Relaxed structures: In5SnSb3Te

One point defect at a time was put into In5SnSb3Te: In vacancy (site 3 of 5); Sb-on-In antisite (site 4 of 5); Sb vacancy (site 1 of 3). The perfect cell has 30 atoms. Its lattice was held, and the atoms relaxed.

In5SnSb3Te (P1), relaxed in PBEsol:
30
Lattice="0.0048 7.3054 -7.3196 -0.0039 -7.3501 -7.3196 -9.8208 7.3204 -0.0042" pbc="T T T"
In -0.014 -0.027 -14.62
In -3.387 2.938 -13.151
Sn -8.213 8.06 -12.502
In -6.622 5.89 -11.8
Sb -8.214 3.677 -11.034
Sb -1.664 3.682 -11.031
In -6.637 1.414 -10.405
In -0.086 1.419 -10.402
Sb -1.755 -0.715 -9.57
Sb -5.026 6.611 -9.572
In -0.027 -2.832 -8.88
In -3.298 4.494 -8.881
Te -1.718 -5.087 -8.122
Te -4.989 2.239 -8.124
Te -8.259 9.564 -8.125
In -3.29 -0.007 -7.302
In -6.56 7.318 -7.303
Sb -4.981 -2.18 -6.656
Sb -8.251 5.145 -6.658
Sb -1.701 5.15 -6.655
In -6.663 2.958 -5.833
In -0.113 2.963 -5.83
Sn -1.668 0.759 -5.18
Sn -4.939 8.084 -5.181
In -0.076 -1.41 -4.477
In -3.347 5.915 -4.479
Sb -4.939 3.702 -3.713
In -3.362 1.439 -3.084
Sb -8.302 6.63 -2.254
In -6.573 4.514 -1.563

A neutral In vacancy (site 3 of 5) in In5SnSb3Te (P1), 30-atom cell, relaxed in PBEsol:
29
Lattice="0.0048 7.3054 -7.3196 -0.0039 -7.3501 -7.3196 -9.8208 7.3204 -0.0042" pbc="T T T"
In -3.376 2.702 -13.052
Sn -8.216 8.106 -12.482
In -6.643 5.869 -11.834
Sb -8.175 3.591 -11.068
Sb -1.643 3.659 -10.953
In -6.524 1.274 -10.405
In -0.113 1.329 -10.298
Sb -2.046 -0.784 -9.952
Sb -5.011 6.725 -9.625
In -0.134 -2.746 -9.023
In -3.245 4.611 -8.794
Te -1.741 -5.07 -8.161
Te -4.974 2.257 -8.095
Te -8.197 9.531 -8.052
In -3.216 -0.094 -7.435
In -6.431 7.251 -7.199
In -0.109 7.283 -7.243
Sb -8.336 5.18 -6.726
Sb -4.935 -2.319 -6.624
Sb -2.03 5.371 -6.326
In -0.208 3.13 -5.878
In -6.649 3.068 -5.782
Sn -1.69 0.815 -5.247
Sn -4.556 7.438 -4.932
In -0.097 -1.379 -4.459
Sb -4.779 4.229 -3.925
In -3.431 1.68 -3.2
Sb -8.32 6.579 -2.178
In -6.498 4.458 -1.634

A neutral Sb-on-In antisite (site 4 of 5) in In5SnSb3Te (P1), 30-atom cell, relaxed in PBEsol:
30
Lattice="0.0048 7.3054 -7.3196 -0.0039 -7.3501 -7.3196 -9.8208 7.3204 -0.0042" pbc="T T T"
In -9.711 7.245 -14.56
In -3.244 2.939 -13.133
Sn -8.152 8.013 -12.427
In -6.655 5.734 -11.971
Sb -8.277 3.631 -11.05
Sb -1.618 3.711 -10.976
In -6.625 1.407 -10.487
In -0.085 1.413 -10.384
Sb -5.139 6.489 -9.72
Sb -1.774 -0.703 -9.556
In -3.293 4.523 -8.871
In -9.737 4.625 -8.847
Te -5.022 2.264 -8.186
Te -8.316 9.545 -8.071
Te -1.315 -4.954 -7.839
In -6.47 7.377 -7.364
In -3.388 -0.017 -7.327
Sb -4.953 -2.298 -6.768
Sb -1.707 5.187 -6.651
Sb -8.23 5.314 -6.607
In -6.801 2.963 -5.98
In -0.257 2.934 -5.782
Sn -4.86 8.111 -5.227
Sn -1.886 0.757 -5.117
In -3.357 5.891 -4.462
In -0.131 -1.323 -4.428
Sb -5.02 3.638 -3.888
Sb -3.445 1.486 -2.804
Sb -8.252 6.626 -2.254
In -6.592 4.42 -1.658

A neutral Sb-on-In antisite (site 4 of 5) in In5SnSb3Te (P1), 30-atom cell, relaxed in r2SCAN:
30
Lattice="0.0024 7.3522 -7.3616 -0.0023 -7.3965 -7.3609 -9.8804 7.3697 -0.0051" pbc="T T T"
In -9.772 7.293 -14.65
In -3.277 2.961 -13.2
Sn -8.208 8.062 -12.511
In -6.697 5.788 -12.021
Sb -8.329 3.66 -11.114
Sb -1.636 3.735 -11.036
In -6.675 1.42 -10.548
In -0.089 1.421 -10.459
Sb -5.159 6.54 -9.769
Sb -1.775 -0.717 -9.622
In -9.798 4.645 -8.895
In -3.306 4.554 -8.92
Te -5.052 2.279 -8.229
Te -8.365 9.609 -8.123
Te -1.304 -4.971 -7.835
In -3.396 -0.029 -7.384
In -6.504 7.425 -7.397
Sb -4.987 -2.302 -6.794
Sb -1.72 5.222 -6.689
Sb -8.275 5.349 -6.654
In -6.85 2.983 -6.003
In -0.266 2.957 -5.811
Sn -1.893 0.755 -5.166
Sn -4.896 8.166 -5.248
In -0.133 -1.338 -4.46
In -3.382 5.934 -4.493
Sb -5.056 3.662 -3.905
Sb -3.474 1.49 -2.86
Sb -8.305 6.666 -2.273
In -6.626 4.458 -1.658

A neutral Sb vacancy (site 1 of 3) in In5SnSb3Te (P1), 30-atom cell, relaxed in PBEsol:
29
Lattice="0.0048 7.3054 -7.3196 -0.0039 -7.3501 -7.3196 -9.8208 7.3204 -0.0042" pbc="T T T"
In -3.341 2.986 -13.189
Sn -8.164 7.973 -12.395
In -6.55 5.736 -11.884
Sb -8.22 3.607 -11.017
Sb -1.66 3.682 -11.002
In -6.631 1.361 -10.303
In -0.081 1.396 -10.323
Sb -4.992 6.634 -9.65
Sb -1.782 -0.724 -9.458
In -3.317 4.491 -8.853
In -0.025 -2.88 -8.846
Te -8.189 9.581 -8.15
Te -1.682 -5.153 -8.143
Te -5.083 2.316 -7.947
In -9.622 -0.005 -7.398
In -6.61 7.255 -7.396
In -3.426 -0.046 -7.199
Sb -5.09 -2.335 -6.944
Sb -1.575 5.172 -6.703
Sb -8.423 5.264 -6.531
In -0.13 2.88 -5.828
In -6.839 3.095 -5.565
Sn -5.035 8.162 -5.236
Sn -1.934 0.884 -5
In -3.094 6.281 -4.615
In -0.19 -1.237 -4.258
In -3.755 1.911 -2.978
In -6.088 3.97 -2.307
Sb -8.032 6.364 -2.238

A neutral Sb vacancy (site 1 of 3) in In5SnSb3Te (P1), 30-atom cell, relaxed in r2SCAN:
29
Lattice="0.0024 7.3522 -7.3616 -0.0023 -7.3965 -7.3609 -9.8804 7.3697 -0.0051" pbc="T T T"
In -3.371 3.005 -13.249
Sn -8.228 8.021 -12.468
In -6.592 5.791 -11.943
Sb -8.266 3.641 -11.085
Sb -1.678 3.703 -11.056
In -6.679 1.374 -10.386
In -0.084 1.41 -10.386
Sb -5.028 6.668 -9.689
Sb -1.783 -0.731 -9.521
In -0.017 -2.895 -8.906
In -3.337 4.527 -8.903
Te -1.677 -5.177 -8.171
Te -8.252 9.624 -8.186
Te -5.106 2.321 -8.017
In -9.677 -0.014 -7.442
In -6.637 7.3 -7.423
In -3.424 -0.045 -7.242
Sb -5.097 -2.333 -6.951
Sb -1.59 5.202 -6.74
Sb -8.473 5.303 -6.583
In -0.139 2.902 -5.849
In -6.921 3.093 -5.661
Sn -5.056 8.208 -5.262
Sn -1.941 0.894 -5.033
In -3.093 6.342 -4.648
In -0.207 -1.251 -4.3
In -3.765 1.901 -2.979
In -6.135 4.018 -2.272
Sb -8.105 6.429 -2.273
